Relaxed structures: AlB3N3As

In AlB3N3As, every Al atom was replaced by Ga or In. Each began in the structure of AlB3N3As, and the atoms and the lattice relaxed within its symmetry.

GaB3N3As (Pmm2), unstable to distortion according to a learned potential, relaxed in r2SCAN+D3(BJ):
{"group": "Pmm2", "cell": {"a": 2.839, "b": 6.747, "c": 5.109}, "sites": [["As", "1c", 0.5, 0, 0.3475], ["B", "1a", 0, 0, 0.121], ["B", "1b", 0, 0.5, 0.8318], ["B", "1c", 0.5, 0, 0.7235], ["Ga", "1d", 0.5, 0.5, 0.329], ["N", "1a", 0, 0, 0.8421], ["N", "1b", 0, 0.5, 0.1104], ["N", "1d", 0.5, 0.5, 0.6947]]}

GaB3N3As (Pmm2), unstable to distortion according to a learned potential, relaxed in PBE+D3(BJ):
{"group": "Pmm2", "cell": {"a": 2.846, "b": 6.647, "c": 5.134}, "sites": [["As", "1c", 0.5, 0, 0.3498], ["B", "1a", 0, 0, 0.122], ["B", "1b", 0, 0.5, 0.8295], ["B", "1c", 0.5, 0, 0.7257], ["Ga", "1d", 0.5, 0.5, 0.3278], ["N", "1a", 0, 0, 0.8435], ["N", "1b", 0, 0.5, 0.1073], ["N", "1d", 0.5, 0.5, 0.6944]]}

InB3N3As (Pmm2), unstable to distortion according to a learned potential, relaxed in r2SCAN+D3(BJ):
{"group": "Pmm2", "cell": {"a": 2.886, "b": 6.653, "c": 5.362}, "sites": [["As", "1c", 0.5, 0, 0.3503], ["B", "1a", 0, 0, 0.1244], ["B", "1b", 0, 0.5, 0.8257], ["B", "1c", 0.5, 0, 0.7303], ["In", "1d", 0.5, 0.5, 0.3316], ["N", "1a", 0, 0, 0.851], ["N", "1b", 0, 0.5, 0.0815], ["N", "1d", 0.5, 0.5, 0.7051]]}

InB3N3As (Pmm2), unstable to distortion according to a learned potential, relaxed in PBE+D3(BJ):
{"group": "Pmm2", "cell": {"a": 2.892, "b": 6.576, "c": 5.385}, "sites": [["As", "1c", 0.5, 0, 0.3525], ["B", "1a", 0, 0, 0.1252], ["B", "1b", 0, 0.5, 0.8235], ["B", "1c", 0.5, 0, 0.7323], ["In", "1d", 0.5, 0.5, 0.3305], ["N", "1a", 0, 0, 0.8522], ["N", "1b", 0, 0.5, 0.0791], ["N", "1d", 0.5, 0.5, 0.7047]]}
